Relaxed structures: Ge3C

Films of Ge3C with (11-20) faces were cut to different thicknesses. Each has the bulk's composition, and bare surfaces. The in-plane lattice was held at the bulk's, and all atoms relaxed.

The (11-20) surface of Ge3C (P3m1), 3.6 Å film, relaxed in PBE (GPAW):
8
Lattice="6.1816 0 0 0 6.3094 0 0 0 14.8208" pbc="T T F"
Ge 3.596 1.315 5.918
Ge 5.747 1.315 7.148
C 0.559 2.892 7.412
Ge 2.461 2.892 7.411
C 0.559 6.046 7.409
Ge 2.461 6.046 7.41
Ge 5.747 4.469 7.673
Ge 3.596 4.47 8.903

The (11-20) surface of Ge3C (P3m1), 5.5 Å film, relaxed in PBE (GPAW):
12
Lattice="6.1816 0 0 0 6.3094 0 0 0 16.6415" pbc="T T F"
Ge 3.449 0.731 5.918
Ge 2.466 2.894 6.746
Ge 5.811 1.272 6.898
C 0.608 2.944 7.542
C 0.473 0.077 8.321
Ge 2.46 0.441 8.321
Ge 3.543 4.473 8.321
Ge 5.946 4.566 8.321
C 0.608 2.944 9.1
Ge 5.811 1.272 9.743
Ge 2.466 2.894 9.896
Ge 3.449 0.731 10.724

The (11-20) surface of Ge3C (P3m1), 7.3 Å film, relaxed in PBE (GPAW):
16
Lattice="6.1816 0 0 0 6.3094 0 0 0 18.4623" pbc="T T F"
Ge 3.494 0.812 5.746
Ge 2.432 2.836 6.74
Ge 5.689 1.327 7.026
C 0.547 2.964 7.069
Ge 2.492 0.225 8.059
C 0.46 0.045 8.271
Ge 3.535 4.315 8.35
Ge 6.077 4.301 8.391
Ge 6.077 1.147 10.072
Ge 3.535 1.16 10.112
C 0.46 3.2 10.191
Ge 2.492 3.38 10.404
Ge 5.689 4.481 11.436
C 0.547 6.119 11.393
Ge 2.432 5.991 11.723
Ge 3.494 3.967 12.716

The (11-20) surface of Ge3C (P3m1), 9.1 Å film, relaxed in PBE (GPAW):
20
Lattice="6.1816 0 0 0 6.3094 0 0 0 20.283" pbc="T T F"
Ge 3.497 0.706 5.811
Ge 2.388 2.81 6.6
Ge 5.674 1.311 7.104
C 0.54 2.941 7.076
Ge 2.478 0.206 8.121
Ge 3.55 4.298 8.145
C 0.45 0.027 8.396
Ge 6.056 4.271 8.415
Ge 3.531 1.14 10.142
Ge 6.083 1.151 10.142
C 0.444 3.286 10.142
Ge 2.491 3.346 10.142
C 0.45 0.027 11.887
Ge 6.056 4.271 11.868
Ge 3.55 4.298 12.138
Ge 2.478 0.206 12.162
Ge 5.674 1.311 13.18
C 0.54 2.941 13.207
Ge 2.388 2.81 13.683
Ge 3.497 0.706 14.472
